Relaxed structures: NbAuIn

In NbAuIn, a fraction x of the Au atoms was replaced by Ag. Every composition used one cell of 12 atoms with 4 of these sites, and the atoms and the lattice relaxed.

Nb4AgAu3In4 (Imm2), relaxed in PBEsol:
{"group": "Imm2", "cell": {"a": 4.637, "b": 11.816, "c": 8.038}, "sites": [["Ag", "2a", 0, 0, 0.3322], ["Au", "2b", 0, 0.5, 0.3345], ["Au", "4d", 0, 0.251, 0.6666], ["In", "2a", 0, 0, 0.6634], ["In", "2b", 0, 0.5, 0.6698], ["In", "4d", 0, 0.2495, 0.3334], ["Nb", "4d", 0, 0.1223, 0.9977], ["Nb", "4d", 0, 0.3761, 0.0023]]}

Nb4AgAu3In4 (Imm2), relaxed in HSE06:
{"group": "Imm2", "cell": {"a": 4.656, "b": 11.965, "c": 8.067}, "sites": [["Ag", "2a", 0, 0, 0.3319], ["Au", "2b", 0, 0.5, 0.3347], ["Au", "4d", 0, 0.2516, 0.6667], ["In", "2a", 0, 0, 0.6629], ["In", "2b", 0, 0.5, 0.6704], ["In", "4d", 0, 0.2501, 0.3334], ["Nb", "4d", 0, 0.1188, 0.9971], ["Nb", "4d", 0, 0.3793, 0.0029]]}

Nb2AgAuIn2 (Amm2), relaxed in r2SCAN:
{"group": "Amm2", "cell": {"a": 5.991, "b": 4.665, "c": 8.075}, "sites": [["Ag", "2b", 0.5, 0, 0.6667], ["Au", "2a", 0, 0, 0.3333], ["In", "2a", 0, 0, 0.6666], ["In", "2b", 0.5, 0, 0.3334], ["Nb", "4c", 0.2563, 0, 0]]}

Nb2AgAuIn2 (Amm2), relaxed in PBEsol:
{"group": "Amm2", "cell": {"a": 5.913, "b": 4.64, "c": 8.032}, "sites": [["Ag", "2b", 0.5, 0, 0.6667], ["Au", "2a", 0, 0, 0.3333], ["In", "2a", 0, 0, 0.6666], ["In", "2b", 0.5, 0, 0.3334], ["Nb", "4c", 0.2559, 0, 0]]}

Nb2AgAuIn2 (Amm2), relaxed in HSE06:
{"group": "Amm2", "cell": {"a": 5.991, "b": 4.658, "c": 8.066}, "sites": [["Ag", "2b", 0.5, 0, 0.6667], ["Au", "2a", 0, 0, 0.3333], ["In", "2a", 0, 0, 0.6667], ["In", "2b", 0.5, 0, 0.3333], ["Nb", "4c", 0.261, 0, 0]]}

Nb4Ag3AuIn4 (Imm2), relaxed in PBEsol:
{"group": "Imm2", "cell": {"a": 4.636, "b": 11.832, "c": 8.035}, "sites": [["Ag", "2a", 0, 0, 0.6676], ["Ag", "4d", 0, 0.2511, 0.3334], ["Au", "2b", 0, 0.5, 0.6657], ["In", "2a", 0, 0, 0.3363], ["In", "2b", 0, 0.5, 0.3305], ["In", "4d", 0, 0.2496, 0.6666], ["Nb", "4d", 0, 0.1257, 0.0019], ["Nb", "4d", 0, 0.3725, 0.9982]]}

Nb4Ag3AuIn4 (Imm2), relaxed in HSE06:
{"group": "Imm2", "cell": {"a": 4.659, "b": 11.993, "c": 8.074}, "sites": [["Ag", "2a", 0, 0, 0.6673], ["Ag", "4d", 0, 0.251, 0.3334], ["Au", "2b", 0, 0.5, 0.6658], ["In", "2a", 0, 0, 0.3355], ["In", "2b", 0, 0.5, 0.3312], ["In", "4d", 0, 0.2509, 0.6667], ["Nb", "4d", 0, 0.1298, 0.0006], ["Nb", "4d", 0, 0.3683, 0.9995]]}

NbAgIn (Cmcm), relaxed in r2SCAN:
{"group": "Cmcm", "cell": {"a": 4.663, "b": 8.072, "c": 6.011}, "sites": [["Ag", "4c", 0, 0.3333, 0.25], ["In", "4c", 0, 0.3333, 0.75], ["Nb", "4a", 0, 0, 0]]}

NbAgIn (Cmcm), relaxed in PBEsol:
{"group": "Cmcm", "cell": {"a": 4.637, "b": 8.026, "c": 5.926}, "sites": [["Ag", "4c", 0, 0.3333, 0.25], ["In", "4c", 0, 0.3333, 0.75], ["Nb", "4a", 0, 0, 0]]}

NbAgIn (started in Cmcm), relaxed in HSE06:
{"group": "P6_3/mmc", "cell": {"a": 4.658, "c": 6.007}, "sites": [["Ag", "2d", "1/3", "2/3", 0.75], ["In", "2c", "1/3", "2/3", 0.25], ["Nb", "2a", 0, 0, 0]]}
